Relaxed structures: Ag5Sn

Films of Ag5Sn with (100) faces were cut to different thicknesses. Each has the bulk's composition, and bare surfaces. The in-plane lattice was held at the bulk's, and all atoms relaxed.

Ag5Sn (Cmmm), relaxed in WC (SIESTA):
{"group": "Cmmm", "cell": {"a": 4.249, "b": 12.097, "c": 4.213}, "sites": [["Ag", "2a", 0, 0, 0], ["Ag", "4i", 0, 0.329, 0], ["Ag", "4j", 0, 0.1688, 0.5], ["Sn", "2c", 0, 0.5, 0.5]]}

The (100) surface of Ag5Sn (Cmmm), 4.2 Å film, relaxed in r2SCAN (VASP):
12
Lattice="4.2273 0 0 0 12.1877 0 0 0 15.1071" pbc="T T F"
Sn 2.114 0 6.242
Ag 0 2.134 6.468
Ag 0 10.054 6.468
Ag 2.114 4.146 6.688
Ag 0 6.094 6.725
Ag 2.114 8.041 6.688
Ag 0 0 8.382
Ag 2.114 1.947 8.419
Ag 2.114 10.24 8.419
Ag 0 3.96 8.639
Ag 0 8.228 8.639
Sn 2.114 6.094 8.865

The (100) surface of Ag5Sn (Cmmm), 4.2 Å film, relaxed in PBEsol (VASP):
12
Lattice="4.1638 0 0 0 12.0842 0 0 0 15.1071" pbc="T T F"
Sn 2.082 0 6.266
Ag 0 2.11 6.485
Ag 0 9.974 6.485
Ag 2.082 4.103 6.681
Ag 0 6.042 6.714
Ag 2.082 7.982 6.681
Ag 0 0 8.393
Ag 2.082 1.939 8.426
Ag 2.082 10.145 8.426
Ag 0 3.932 8.622
Ag 0 8.152 8.622
Sn 2.082 6.042 8.841

The (100) surface of Ag5Sn (Cmmm), 4.2 Å film, relaxed in WC (SIESTA):
12
Lattice="4.2131 0 0 0 12.0978 0 0 0 15.1071" pbc="T T F"
Sn 2.107 0 6.18
Ag 0 2.137 6.46
Ag 0 9.96 6.46
Ag 2.107 4.126 6.685
Ag 0 6.049 6.73
Ag 2.107 7.972 6.685
Ag 0 0 8.377
Ag 2.107 1.923 8.422
Ag 2.107 10.174 8.422
Ag 0 3.912 8.647
Ag 0 8.186 8.647
Sn 2.107 6.049 8.927

The (100) surface of Ag5Sn (Cmmm), 6.3 Å film, relaxed in r2SCAN (VASP):
18
Lattice="4.2273 0 0 0 12.1877 0 0 0 17.2141" pbc="T T F"
Sn 2.114 0 6.377
Ag 0 2.064 6.549
Ag 0 10.124 6.549
Ag 2.114 4.017 6.604
Ag 0 6.094 6.575
Ag 2.114 8.171 6.604
Ag 0 0 8.607
Ag 2.114 1.939 8.607
Ag 0 3.992 8.607
Sn 2.114 6.094 8.607
Ag 0 8.196 8.607
Ag 2.114 10.249 8.607
Ag 2.114 4.017 10.61
Ag 0 6.094 10.639
Ag 2.114 8.171 10.61
Ag 0 2.064 10.665
Ag 0 10.124 10.665
Sn 2.114 0 10.837

The (100) surface of Ag5Sn (Cmmm), 6.3 Å film, relaxed in PBEsol (VASP):
18
Lattice="4.1638 0 0 0 12.0842 0 0 0 17.2141" pbc="T T F"
Sn 2.082 0 6.405
Ag 0 2.045 6.57
Ag 2.082 3.988 6.623
Ag 0 6.042 6.593
Ag 2.082 8.096 6.623
Ag 0 10.039 6.57
Ag 0 0 8.607
Ag 2.082 1.936 8.607
Ag 0 3.954 8.607
Sn 2.082 6.042 8.607
Ag 0 8.13 8.607
Ag 2.082 10.149 8.607
Ag 0 2.045 10.644
Ag 2.082 3.988 10.592
Ag 0 6.042 10.621
Ag 2.082 8.096 10.592
Ag 0 10.039 10.644
Sn 2.082 0 10.809

The (100) surface of Ag5Sn (Cmmm), 6.3 Å film, relaxed in WC (SIESTA):
18
Lattice="4.2131 0 0 0 12.0978 0 0 0 17.2141" pbc="T T F"
Sn 2.107 0 6.372
Ag 0 6.049 6.537
Ag 0 2.069 6.558
Ag 2.107 3.992 6.585
Ag 2.107 8.106 6.585
Ag 0 10.028 6.558
Ag 0 0 8.607
Ag 2.107 1.949 8.607
Ag 0 3.972 8.607
Sn 2.107 6.049 8.607
Ag 0 8.126 8.607
Ag 2.107 10.148 8.607
Ag 2.107 3.992 10.629
Ag 2.107 8.106 10.629
Ag 0 2.069 10.656
Ag 0 6.049 10.677
Ag 0 10.028 10.656
Sn 2.107 0 10.842

The (100) surface of Ag5Sn (Cmmm), 8.4 Å film, relaxed in r2SCAN (VASP):
24
Lattice="4.2273 0 0 0 12.1877 0 0 0 19.3212" pbc="T T F"
Sn 2.114 0 6.344
Ag 0 2.003 6.564
Ag 2.114 3.975 6.571
Ag 0 6.094 6.554
Ag 2.114 8.213 6.571
Ag 0 10.185 6.564
Ag 2.114 1.988 8.64
Ag 0 3.978 8.579
Sn 2.114 6.094 8.558
Ag 0 8.209 8.579
Ag 2.114 10.199 8.64
Ag 0 0 8.675
Ag 0 6.094 10.646
Ag 0 2.116 10.742
Ag 2.114 4.105 10.681
Ag 2.114 8.082 10.681
Ag 0 10.072 10.742
Sn 2.114 0 10.763
Ag 0 0 12.768
Ag 2.114 2.119 12.75
Ag 0 4.091 12.757
Ag 0 8.097 12.757
Ag 2.114 10.069 12.75
Sn 2.114 6.094 12.977

The (100) surface of Ag5Sn (Cmmm), 8.4 Å film, relaxed in PBEsol (VASP):
24
Lattice="4.1638 0 0 0 12.0842 0 0 0 19.3212" pbc="T T F"
Sn 2.082 0 6.39
Ag 0 1.987 6.601
Ag 2.082 3.948 6.606
Ag 0 6.042 6.588
Ag 2.082 8.137 6.606
Ag 0 10.097 6.601
Ag 0 3.944 8.593
Sn 2.082 6.042 8.574
Ag 0 8.14 8.593
Ag 0 0 8.687
Ag 2.082 1.974 8.654
Ag 2.082 10.11 8.654
Ag 0 6.042 10.634
Sn 2.082 0 10.748
Ag 0 2.098 10.728
Ag 2.082 4.068 10.667
Ag 2.082 8.016 10.667
Ag 0 9.986 10.728
Ag 0 0 12.733
Ag 2.082 2.094 12.715
Ag 0 4.055 12.72
Ag 0 8.029 12.72
Ag 2.082 9.99 12.715
Sn 2.082 6.042 12.931

The (100) surface of Ag5Sn (Cmmm), 8.4 Å film, relaxed in WC (SIESTA):
24
Lattice="4.2131 0 0 0 12.0978 0 0 0 19.3212" pbc="T T F"
Sn 2.107 0 6.319
Ag 0 6.049 6.543
Ag 0 2.032 6.564
Ag 2.107 3.975 6.559
Ag 2.107 8.123 6.559
Ag 0 10.066 6.564
Ag 0 0 8.627
Ag 2.107 1.999 8.622
Ag 0 3.958 8.6
Sn 2.107 6.049 8.599
Ag 0 8.14 8.6
Ag 2.107 10.099 8.622
Sn 2.107 0 10.722
Ag 0 2.091 10.721
Ag 2.107 4.05 10.699
Ag 0 6.049 10.694
Ag 2.107 8.048 10.699
Ag 0 10.007 10.721
Ag 0 0 12.778
Ag 2.107 2.074 12.762
Ag 0 4.017 12.757
Ag 0 8.081 12.757
Ag 2.107 10.023 12.762
Sn 2.107 6.049 13.002
